Relaxed structures: V3SnGe5

In V3SnGe5, every V atom was replaced by Nb or Ta. Each began in the structure of V3SnGe5, and the atoms and the lattice relaxed within its symmetry.

V3SnGe5 (C2), relaxed in HSE06:
{"group": "C2", "cell": {"a": 4.85, "b": 8.386, "c": 6.655, "beta": 90.02}, "sites": [["Ge", "2a", 0, 0.1687, 0], ["Ge", "4c", 0.2468, 0.4225, 0.6589], ["Ge", "4c", 0.2494, 0.082, 0.6707], ["Sn", "2a", 0, 0.8315, 0], ["V", "2a", 0, 0.4974, 0], ["V", "4c", 0.2378, 0.2467, 0.3476]]}

Nb3SnGe5 (C2), relaxed in PBEsol:
{"group": "C2", "cell": {"a": 5.014, "b": 8.709, "c": 6.858, "beta": 90.38}, "sites": [["Ge", "2a", 0, 0.1661, 0], ["Ge", "4c", 0.2469, 0.0813, 0.6698], ["Ge", "4c", 0.249, 0.4225, 0.6597], ["Nb", "2a", 0, 0.4982, 0], ["Nb", "4c", 0.2422, 0.2469, 0.3438], ["Sn", "2a", 0, 0.8341, 0]]}

Nb3SnGe5 (C2), relaxed in HSE06:
{"group": "C2", "cell": {"a": 5.031, "b": 8.736, "c": 6.858, "beta": 90.34}, "sites": [["Ge", "2a", 0, 0.166, 0], ["Ge", "4c", 0.2458, 0.0808, 0.6701], ["Ge", "4c", 0.2493, 0.9232, 0.3402], ["Nb", "2a", 0, 0.4981, 0], ["Nb", "4c", 0.2414, 0.247, 0.3444], ["Sn", "2a", 0, 0.8341, 0]]}

Ta3SnGe5 (C2), relaxed in PBEsol:
{"group": "C2", "cell": {"a": 5.011, "b": 8.713, "c": 6.837, "beta": 90.43}, "sites": [["Ge", "2a", 0, 0.1663, 0], ["Ge", "4c", 0.2477, 0.0813, 0.6701], ["Ge", "4c", 0.2495, 0.423, 0.66], ["Sn", "2a", 0, 0.8335, 0], ["Ta", "2a", 0, 0.4978, 0], ["Ta", "4c", 0.2412, 0.247, 0.3449]]}

Ta3SnGe5 (C2), relaxed in HSE06:
{"group": "C2", "cell": {"a": 5.031, "b": 8.751, "c": 6.841, "beta": 90.4}, "sites": [["Ge", "2a", 0, 0.1663, 0], ["Ge", "4c", 0.2465, 0.0807, 0.6702], ["Ge", "4c", 0.2492, 0.9235, 0.34], ["Sn", "2a", 0, 0.8336, 0], ["Ta", "2a", 0, 0.4978, 0], ["Ta", "4c", 0.2408, 0.2469, 0.3454]]}

Nb3SnGe5 (C2), held on the lattice of V3SnGe5, relaxed in r2SCAN:
{"group": "C2", "cell": {"a": 4.877, "b": 8.443, "c": 6.685, "beta": 90.13}, "sites": [["Ge", "2a", 0, 0.1655, 0], ["Ge", "4c", 0.2456, 0.0803, 0.6699], ["Ge", "4c", 0.2481, 0.9229, 0.3399], ["Nb", "2a", 0, 0.4986, 0], ["Nb", "4c", 0.2424, 0.2474, 0.3433], ["Sn", "2a", 0, 0.8348, 0]]}

Nb3SnGe5 (C2), held on the lattice of V3SnGe5, relaxed in PBEsol:
{"group": "C2", "cell": {"a": 4.847, "b": 8.395, "c": 6.662, "beta": 90.16}, "sites": [["Ge", "2a", 0, 0.1655, 0], ["Ge", "4c", 0.2463, 0.0808, 0.6698], ["Ge", "4c", 0.2491, 0.9225, 0.3399], ["Nb", "2a", 0, 0.4985, 0], ["Nb", "4c", 0.2427, 0.2474, 0.3428], ["Sn", "2a", 0, 0.8345, 0]]}

Nb3SnGe5 (C2), held on the lattice of V3SnGe5, relaxed in HSE06:
{"group": "C2", "cell": {"a": 4.849, "b": 8.387, "c": 6.655, "beta": 90.02}, "sites": [["Ge", "2a", 0, 0.1654, 0], ["Ge", "4c", 0.2457, 0.0804, 0.6699], ["Ge", "4c", 0.2473, 0.9228, 0.3397], ["Nb", "2a", 0, 0.4985, 0], ["Nb", "4c", 0.2421, 0.2475, 0.3431], ["Sn", "2a", 0, 0.8347, 0]]}
